Hexagonal Zr3Au3Cu2 from first principles

The starting structure is a calculated one from the Alexandria database (agm005578658).

Structure relaxed by r2SCAN in our DFT code. Also run on that structure: the hybrid HSE06 (our DFT code). Relaxed separately: PBEsol (our DFT code) and the machine-learned potential SevenNet-l3i5.

Computing times, on virtual CPUs of a shared AMD EPYC server
Method | k-points | One run
r2SCAN (our DFT code) | 7×7×12 | 85 s on 1 CPU
r2SCAN (VASP) | 7×7×12 | not given
PBEsol (our DFT code) | 7×7×12 | 50 s on 1 CPU
r2SCAN+D3(BJ)-ATM (our DFT code) | 7×7×12 | 58 s on 1 CPU
HSE06 (our DFT code) | 7×7×11 | 1.8 min on 12 CPUs
SevenNet-l3i5 | n/a | under 1 s on 1 CPU
One run is the wall time to compute the 8-atom cell from scratch, at fixed geometry with those k-points, plus any analysis of its bands, orbitals and charges, which differs between methods.

HSE06 tends to make a metal's bands too wide and its moments too large, so a GGA is often nearer to measurement. The density of states is a broadened average over interpolated bands, and can be 20% or more from the value at the Fermi level itself.

data_Zr3Au3Cu2
_symmetry_space_group_name_H-M 'P-62m'
_symmetry_Int_Tables_number 189
_cell_length_a 6.905
_cell_length_b 6.905
_cell_length_c 3.486
_cell_angle_alpha 90
_cell_angle_beta 90
_cell_angle_gamma 120
loop_
_atom_site_label
_atom_site_fract_x
_atom_site_fract_y
_atom_site_fract_z
Cu1 0.3333 0.6667 0.5
Zr1 0 0.4009 0
Au1 0 0.7515 0.5

Property | r2SCAN | HSE06 | PBEsol | SevenNet-l3i5
Formation energy (eV/atom) | −0.425 | n/a | −0.417 | −0.406
Volume per atom (Å³) | 17.99 | n/a | 17.55 | 18.39
Bulk modulus (GPa) | n/a | n/a | 149 | 119
Density of states at E_F (states/eV per atom) | 0.93 | 0.76 | 1.01 | n/a
Shear modulus (GPa) | n/a | n/a | 49 | 34
Debye temperature from elasticity (K) | n/a | n/a | 262 | 221
Highest phonon at Γ (cm⁻¹) | n/a | n/a | 225 | 218

It has no band gap in r2SCAN. It has none in HSE06 either. The force field EAM has no result, as it relaxes the parent to another structure.

At 0 K, PBEsol finds no imaginary vibration at the zone centre, though SevenNet-l3i5 finds it unstable, with imaginary vibration in a supercell of 32 atoms (down to 79i cm⁻¹).